Relaxed structures: Ta7Mo

The amount of Hf in Ta7Mo was varied, by putting it in place of one Ta atom (next to 8 Ta) in cells of 32, 16 and 8 atoms. In each cell the atoms and the lattice relaxed.

Ta7Mo (Cmmm), relaxed in rev-vdW-DF2 (CP2K):
{"group": "Cmmm", "cell": {"a": 6.571, "b": 13.134, "c": 3.265}, "sites": [["Mo", "2b", 0, 0.5, 0], ["Ta", "2a", 0, 0, 0], ["Ta", "4i", 0, 0.2462, 0], ["Ta", "8q", 0.2427, 0.3776, 0.5]]}

Hf substituting for Ta (next to 8 Ta) in Ta7Mo (Cmmm), 3.57% Hf, relaxed in r2SCAN (our DFT code):
{"group": "C2/m", "cell": {"a": 9.305, "b": 13.167, "c": 9.315, "beta": 90.52}, "sites": [["Hf", "2a", 0, 0, 0], ["Mo", "2b", 0, 0.5, 0], ["Mo", "2c", 0, 0, 0.5], ["Mo", "4i", 0.25, 0, 0.7501], ["Ta", "2d", 0, 0.5, 0.5], ["Ta", "4g", 0, 0.2442, 0], ["Ta", "4h", 0, 0.2554, 0.5], ["Ta", "4i", 0.2496, 0, 0.249], ["Ta", "8j", 0.0037, 0.3779, 0.2469], ["Ta", "8j", 0.0052, 0.1228, 0.7413], ["Ta", "8j", 0.2414, 0.3769, 0.005], ["Ta", "8j", 0.2462, 0.1219, 0.5035], ["Ta", "8j", 0.2496, 0.2451, 0.2506]]}

Hf substituting for Ta (next to 8 Ta) in Ta7Mo (Cmmm), 3.57% Hf, relaxed in PBEsol (our DFT code):
{"group": "C2/m", "cell": {"a": 9.207, "b": 13.109, "c": 9.25, "beta": 90.55}, "sites": [["Hf", "2a", 0, 0, 0], ["Mo", "2b", 0, 0.5, 0], ["Mo", "2c", 0, 0, 0.5], ["Mo", "4i", 0.2499, 0.5, 0.2501], ["Ta", "2d", 0, 0.5, 0.5], ["Ta", "4g", 0, 0.2448, 0], ["Ta", "4h", 0, 0.2545, 0.5], ["Ta", "4i", 0.2496, 0, 0.2488], ["Ta", "8j", 0.0033, 0.3775, 0.2474], ["Ta", "8j", 0.0046, 0.1232, 0.7423], ["Ta", "8j", 0.2421, 0.3766, 0.0046], ["Ta", "8j", 0.2467, 0.1222, 0.5028], ["Ta", "8j", 0.2498, 0.2459, 0.2505]]}

Hf substituting for Ta (next to 8 Ta) in Ta7Mo (Cmmm), 7.14% Hf, relaxed in r2SCAN (our DFT code):
{"group": "Cmmm", "cell": {"a": 6.625, "b": 13.154, "c": 6.578}, "sites": [["Hf", "2a", 0, 0, 0], ["Mo", "2b", 0, 0.5, 0], ["Mo", "2c", 0, 0.5, 0.5], ["Ta", "2d", 0, 0, 0.5], ["Ta", "4i", 0, 0.2443, 0], ["Ta", "4j", 0, 0.2441, 0.5], ["Ta", "16r", 0.2375, 0.3768, 0.2532]]}

Hf substituting for Ta (next to 8 Ta) in Ta7Mo (Cmmm), 7.14% Hf, relaxed in PBEsol (our DFT code):
{"group": "Cmmm", "cell": {"a": 6.586, "b": 13.051, "c": 6.525}, "sites": [["Hf", "2a", 0, 0, 0], ["Mo", "2b", 0, 0.5, 0], ["Mo", "2c", 0, 0.5, 0.5], ["Ta", "2d", 0, 0, 0.5], ["Ta", "4i", 0, 0.2447, 0], ["Ta", "4j", 0, 0.2448, 0.5], ["Ta", "16r", 0.2382, 0.3765, 0.253]]}

Hf substituting for Ta (next to 8 Ta) in Ta7Mo (Cmmm), 14.3% Hf, relaxed in r2SCAN (our DFT code):
{"group": "Cmmm", "cell": {"a": 6.755, "b": 13.036, "c": 3.301}, "sites": [["Hf", "2a", 0, 0, 0], ["Mo", "2b", 0, 0.5, 0], ["Ta", "4i", 0, 0.242, 0], ["Ta", "8q", 0.2302, 0.3758, 0.5]]}

Hf substituting for Ta (next to 8 Ta) in Ta7Mo (Cmmm), 14.3% Hf, relaxed in PBEsol (our DFT code):
{"group": "Cmmm", "cell": {"a": 6.653, "b": 13.039, "c": 3.27}, "sites": [["Hf", "2a", 0, 0, 0], ["Mo", "2b", 0, 0.5, 0], ["Ta", "4i", 0, 0.2438, 0], ["Ta", "8q", 0.233, 0.3753, 0.5]]}

Hf substituting for Ta (next to 8 Ta) in Ta7Mo (Cmmm), 14.3% Hf, relaxed in rev-vdW-DF2 (CP2K):
{"group": "Cmmm", "cell": {"a": 6.724, "b": 13.067, "c": 3.291}, "sites": [["Hf", "2a", 0, 0, 0], ["Mo", "2b", 0, 0.5, 0], ["Ta", "4i", 0, 0.2431, 0], ["Ta", "8q", 0.2316, 0.3753, 0.5]]}
